Relaxed structures: La3FeAl2O9

A uniaxial stress strained La3FeAl2O9 along [001]. Positive strain is tensile. The atoms and the rest of the lattice relaxed, so that the only stress is the imposed one.

La3FeAl2O9 (P4/mmm), spin-polarized, relaxed in PBEsol (GPAW):
{"group": "P4/mmm", "cell": {"a": 3.785, "c": 11.414}, "sites": [["Al", "2g", 0, 0, 0.3353], ["Fe", "1a", 0, 0, 0], ["La", "1d", 0.5, 0.5, 0.5], ["La", "2h", 0.5, 0.5, 0.1666], ["O", "1b", 0, 0, 0.5], ["O", "2f", 0, 0.5, 0], ["O", "2g", 0, 0, 0.1699], ["O", "4i", 0, 0.5, 0.3345]]}

La3FeAl2O9 (P4/mmm), -2% uniaxial strain along [001], spin-polarized, relaxed in PBEsol (GPAW):
{"group": "P4/mmm", "cell": {"a": 3.805, "c": 11.185}, "sites": [["Al", "2g", 0, 0, 0.3352], ["Fe", "1a", 0, 0, 0], ["La", "1d", 0.5, 0.5, 0.5], ["La", "2h", 0.5, 0.5, 0.1664], ["O", "1b", 0, 0, 0.5], ["O", "2f", 0, 0.5, 0], ["O", "2g", 0, 0, 0.1697], ["O", "4i", 0, 0.5, 0.3344]]}

La3FeAl2O9 (P4/mmm), -1% uniaxial strain along [001], spin-polarized, relaxed in PBEsol (GPAW):
{"group": "P4/mmm", "cell": {"a": 3.795, "c": 11.3}, "sites": [["Al", "2g", 0, 0, 0.3352], ["Fe", "1a", 0, 0, 0], ["La", "1d", 0.5, 0.5, 0.5], ["La", "2h", 0.5, 0.5, 0.1665], ["O", "1b", 0, 0, 0.5], ["O", "2f", 0, 0.5, 0], ["O", "2g", 0, 0, 0.1698], ["O", "4i", 0, 0.5, 0.3344]]}

La3FeAl2O9 (P4/mmm), +1% uniaxial strain along [001], spin-polarized, relaxed in PBEsol (GPAW):
{"group": "P4/mmm", "cell": {"a": 3.776, "c": 11.528}, "sites": [["Al", "2g", 0, 0, 0.3353], ["Fe", "1a", 0, 0, 0], ["La", "1d", 0.5, 0.5, 0.5], ["La", "2h", 0.5, 0.5, 0.1667], ["O", "1b", 0, 0, 0.5], ["O", "2f", 0, 0.5, 0], ["O", "2g", 0, 0, 0.1699], ["O", "4i", 0, 0.5, 0.3345]]}

La3FeAl2O9 (P4/mmm), +2% uniaxial strain along [001], spin-polarized, relaxed in PBEsol (GPAW):
{"group": "P4/mmm", "cell": {"a": 3.767, "c": 11.642}, "sites": [["Al", "2g", 0, 0, 0.3354], ["Fe", "1a", 0, 0, 0], ["La", "1d", 0.5, 0.5, 0.5], ["La", "2h", 0.5, 0.5, 0.1668], ["O", "1b", 0, 0, 0.5], ["O", "2f", 0, 0.5, 0], ["O", "2g", 0, 0, 0.17], ["O", "4i", 0, 0.5, 0.3346]]}

La3FeAl2O9 (P4/mmm), +2% uniaxial strain along [001], other dimensions held, spin-polarized, relaxed in PBEsol (GPAW):
{"group": "P4/mmm", "cell": {"a": 3.785, "c": 11.642}, "sites": [["Al", "2g", 0, 0, 0.3354], ["Fe", "1a", 0, 0, 0], ["La", "1d", 0.5, 0.5, 0.5], ["La", "2h", 0.5, 0.5, 0.1667], ["O", "1b", 0, 0, 0.5], ["O", "2f", 0, 0.5, 0], ["O", "2g", 0, 0, 0.1699], ["O", "4i", 0, 0.5, 0.3346]]}
